EuAlF4Cl (Pmmn)

The starting structure is that of BaBF4Cl (Pmn21), with Ba replaced by Eu, and B replaced by Al.

Method
VASP relaxed the atoms and the lattice in PBE+U, with PBE PAW potentials (F, Al, Cl, Eu), a 520 eV cutoff, Gaussian smearing of 0.05 eV, U = 6 eV on Eu f and 4×3×6 k-points along the computed cell's own vectors. The spins are collinear and spin–orbit coupling is left out, so no moment has an orbital part. An atom's moment is the part within a sphere round it, so the atoms' moments needn't add up to the cell's. In a test, a search of spin orders like the one below ended with antiparallel spins for three in four known antiferromagnets, and with parallel ones for seven in eight ferromagnets.

Computing times, on virtual CPUs of a shared Intel Xeon server
Method | k-points | Work | Runs | Total CPU time
PBE+U (VASP) | 4×3×6 | 1 cell of 14 atoms, relaxed | 6 | 9.4 h
A total includes any relaxation, mostly from another method's geometry, and further runs for band edges, spin states, other properties or references, whose cells and meshes can differ.

The atoms moved far, or the cell changed much in shape, as it relaxed. So its bonds may not be those of the starting structure. The PBE+U formation energy is against the pure elements, each relaxed by the same method. It includes the fitted corrections of Wang et al. (2021) that the Materials Project uses: −0.462 eV for each F and −0.614 eV for each Cl. In a test on known compounds, such values lay typically 0.05 eV per atom from measured enthalpies, and over 0.18 in one case of ten. It doesn't show whether the crystal is stable against other compounds.

Structure
The crystal is orthorhombic (Pmmn). Its 14-atom cell in extended XYZ format, in Å:
14
Lattice="5.9064 0 0 0 9.6968 0 0 0 3.8314" pbc="T T T"
F 0 1.278 1.852
F 2.953 8.419 3.767
F 4.415 2.143 3.767
F 1.491 2.143 3.767
F 4.444 7.554 1.852
F 1.462 7.554 1.852
F 0 9.239 3.767
F 2.953 0.458 1.852
Al 0 1.249 3.767
Al 2.953 8.448 1.852
Cl 0 4.436 1.852
Cl 2.953 5.26 3.767
Eu 2.953 3.08 1.852
Eu 0 6.617 3.767

Spin moments in μB, in the same order of atoms:
PBE+U: 0.00 0.00 −0.01 −0.01 −0.01 −0.01 0.00 0.00 0.00 0.00 −0.02 −0.02 6.74 6.74

Results
Property | Method and value
Net spin moment of the 14-atom cell | PBE+U gives 14.00 μB
Formation energy | PBE+U gives −3.683 eV/atom
Volume | PBE+U gives 15.67 Å³ per atom

In PBE+U the state given has parallel spins, and a gap at the computed k-points. Its spins started with sizes of 7 μB on Eu. The crystal was first relaxed from a start with parallel spins, and two other patterns of signs were then tried at that geometry. The first state is the one given. The nearest other had antiparallel spins that cancel, and lay within 1 meV per atom of Eu of it, above or below. So small a difference leaves the true order open. The relaxation kept the symmetry of the atoms and their starting spins. Any distortions of under 0.02 Å were then averaged out. The crystal started in the space group Pmn21 and ended in Pmmn.